Relaxed structures: NiAlSb

In NiAlSb, every Ni atom was replaced by Co or Pd. Each began in the structure of NiAlSb, and the atoms and the lattice relaxed within its symmetry.

NiAlSb (F-43m), relaxed in optPBE-vdW (VASP):
{"group": "F-43m", "cell": {"a": 6.008}, "sites": [["Al", "4c", 0.25, 0.25, 0.25], ["Ni", "4a", 0, 0, 0], ["Sb", "4d", 0.25, 0.25, 0.75]]}

CoAlSb (F-43m), relaxed in PBEsol (VASP):
{"group": "F-43m", "cell": {"a": 5.823}, "sites": [["Al", "4c", 0.25, 0.25, 0.25], ["Co", "4a", 0, 0, 0], ["Sb", "4d", 0.25, 0.25, 0.75]]}

CoAlSb (F-43m), relaxed in optPBE-vdW (VASP):
{"group": "F-43m", "cell": {"a": 5.916}, "sites": [["Al", "4c", 0.25, 0.25, 0.25], ["Co", "4a", 0, 0, 0], ["Sb", "4d", 0.25, 0.25, 0.75]]}

CoAlSb (F-43m), relaxed in LDA (GPAW):
{"group": "F-43m", "cell": {"a": 5.768}, "sites": [["Al", "4c", 0.25, 0.25, 0.25], ["Co", "4a", 0, 0, 0], ["Sb", "4d", 0.25, 0.25, 0.75]]}

CoAlSb (F-43m), relaxed in HSE06 (our DFT code):
{"group": "F-43m", "cell": {"a": 5.807}, "sites": [["Al", "4c", 0.25, 0.25, 0.25], ["Co", "4a", 0, 0, 0], ["Sb", "4d", 0.25, 0.25, 0.75]]}

PdAlSb (F-43m), relaxed in PBEsol (VASP):
{"group": "F-43m", "cell": {"a": 6.188}, "sites": [["Al", "4c", 0.25, 0.25, 0.25], ["Pd", "4a", 0, 0, 0], ["Sb", "4d", 0.25, 0.25, 0.75]]}

PdAlSb (F-43m), relaxed in optPBE-vdW (VASP):
{"group": "F-43m", "cell": {"a": 6.304}, "sites": [["Al", "4c", 0.25, 0.25, 0.25], ["Pd", "4a", 0, 0, 0], ["Sb", "4d", 0.25, 0.25, 0.75]]}

PdAlSb (F-43m), relaxed in LDA (GPAW):
{"group": "F-43m", "cell": {"a": 6.139}, "sites": [["Al", "4c", 0.25, 0.25, 0.25], ["Pd", "4a", 0, 0, 0], ["Sb", "4d", 0.25, 0.25, 0.75]]}

PdAlSb (F-43m), relaxed in HSE06 (our DFT code):
{"group": "F-43m", "cell": {"a": 6.204}, "sites": [["Al", "4c", 0.25, 0.25, 0.25], ["Pd", "4a", 0, 0, 0], ["Sb", "4d", 0.25, 0.25, 0.75]]}

PdAlSb (F-43m), held on the lattice of NiAlSb, relaxed in r2SCAN (our DFT code):
{"group": "F-43m", "cell": {"a": 5.915}, "sites": [["Al", "4c", 0.25, 0.25, 0.25], ["Pd", "4a", 0, 0, 0], ["Sb", "4d", 0.25, 0.25, 0.75]]}

PdAlSb (F-43m), held on the lattice of NiAlSb, relaxed in PBEsol (VASP):
{"group": "F-43m", "cell": {"a": 5.904}, "sites": [["Al", "4c", 0.25, 0.25, 0.25], ["Pd", "4a", 0, 0, 0], ["Sb", "4d", 0.25, 0.25, 0.75]]}

PdAlSb (F-43m), held on the lattice of NiAlSb, relaxed in optPBE-vdW (VASP):
{"group": "F-43m", "cell": {"a": 6.007}, "sites": [["Al", "4c", 0.25, 0.25, 0.25], ["Pd", "4a", 0, 0, 0], ["Sb", "4d", 0.25, 0.25, 0.75]]}

PdAlSb (F-43m), held on the lattice of NiAlSb, relaxed in LDA (GPAW):
{"group": "F-43m", "cell": {"a": 5.843}, "sites": [["Al", "4c", 0.25, 0.25, 0.25], ["Pd", "4a", 0, 0, 0], ["Sb", "4d", 0.25, 0.25, 0.75]]}

PdAlSb (F-43m), held on the lattice of NiAlSb, relaxed in HSE06 (our DFT code):
{"group": "F-43m", "cell": {"a": 5.895}, "sites": [["Al", "4c", 0.25, 0.25, 0.25], ["Pd", "4a", 0, 0, 0], ["Sb", "4d", 0.25, 0.25, 0.75]]}
